Relaxed structures: Ta2CrFe

One point defect at a time was put into Ta2CrFe: Cr vacancy; Ta vacancy. The perfect cell has 32 atoms. Its lattice was held, and the atoms relaxed.

Ta2CrFe (Fm-3m), relaxed in PBEsol:
{"group": "Fm-3m", "cell": {"a": 6.07}, "sites": [["Cr", "4a", 0, 0, 0], ["Fe", "4b", 0, 0, 0.5], ["Ta", "8c", 0.25, 0.25, 0.25]]}

A neutral Cr vacancy in Ta2CrFe (Fm-3m), 32-atom cell, relaxed in PBEsol:
{"group": "Fm-3m", "cell": {"a": 12.14}, "sites": [["Cr", "4b", 0, 0, 0.5], ["Cr", "24d", 0, 0.25, 0.25], ["Fe", "8c", 0.25, 0.25, 0.25], ["Fe", "24e", 0, 0, 0.2502], ["Ta", "32f", 0.1227, 0.1227, 0.1227], ["Ta", "32f", 0.1256, 0.1256, 0.3744]]}

A neutral Ta vacancy in Ta2CrFe (Fm-3m), 32-atom cell, spin-polarized, relaxed in PBEsol:
{"group": "F-43m", "cell": {"a": 12.14}, "sites": [["Cr", "16e", 0.1243, 0.1243, 0.6243], ["Cr", "16e", 0.1257, 0.1257, 0.1257], ["Fe", "16e", 0.1243, 0.1243, 0.3757], ["Fe", "16e", 0.1271, 0.1271, 0.8729], ["Ta", "4b", 0, 0, 0.5], ["Ta", "4c", 0.25, 0.25, 0.25], ["Ta", "4d", 0.25, 0.25, 0.75], ["Ta", "24f", 0, 0, 0.2437], ["Ta", "24g", 0.0011, 0.25, 0.25]]}
